Relaxed structures: NaYPd10

A uniaxial stress strained NaYPd10 along [0001]. Positive strain is tensile. The atoms and the rest of the lattice relaxed, so that the only stress is the imposed one.

NaYPd10 (P6/mmm), -1.6% uniaxial strain along [0001], relaxed in PBEsol (VASP):
{"group": "P6/mmm", "cell": {"a": 5.24, "c": 8.644}, "sites": [["Na", "1b", 0, 0, 0.5], ["Pd", "2c", "1/3", "2/3", 0], ["Pd", "2d", "1/3", "2/3", 0.5], ["Pd", "6i", 0, 0.5, 0.2498], ["Y", "1a", 0, 0, 0]]}

NaYPd10 (P6/mmm), -0.8% uniaxial strain along [0001], relaxed in PBEsol (VASP):
{"group": "P6/mmm", "cell": {"a": 5.225, "c": 8.714}, "sites": [["Na", "1b", 0, 0, 0.5], ["Pd", "2c", "1/3", "2/3", 0], ["Pd", "2d", "1/3", "2/3", 0.5], ["Pd", "6i", 0, 0.5, 0.2497], ["Y", "1a", 0, 0, 0]]}

NaYPd10 (P6/mmm), +0.8% uniaxial strain along [0001], relaxed in PBEsol (VASP):
{"group": "P6/mmm", "cell": {"a": 5.199, "c": 8.855}, "sites": [["Na", "1b", 0, 0, 0.5], ["Pd", "2c", "1/3", "2/3", 0], ["Pd", "2d", "1/3", "2/3", 0.5], ["Pd", "6i", 0, 0.5, 0.2495], ["Y", "1a", 0, 0, 0]]}

NaYPd10 (P6/mmm), +1.6% uniaxial strain along [0001], relaxed in PBEsol (VASP):
{"group": "P6/mmm", "cell": {"a": 5.187, "c": 8.925}, "sites": [["Na", "1b", 0, 0, 0.5], ["Pd", "2c", "1/3", "2/3", 0], ["Pd", "2d", "1/3", "2/3", 0.5], ["Pd", "6i", 0, 0.5, 0.2494], ["Y", "1a", 0, 0, 0]]}

NaYPd10 (P6/mmm), +1.6% uniaxial strain along [0001], other dimensions held, relaxed in PBEsol (VASP):
{"group": "P6/mmm", "cell": {"a": 5.212, "c": 8.925}, "sites": [["Na", "1b", 0, 0, 0.5], ["Pd", "2c", "1/3", "2/3", 0], ["Pd", "2d", "1/3", "2/3", 0.5], ["Pd", "6i", 0, 0.5, 0.2493], ["Y", "1a", 0, 0, 0]]}
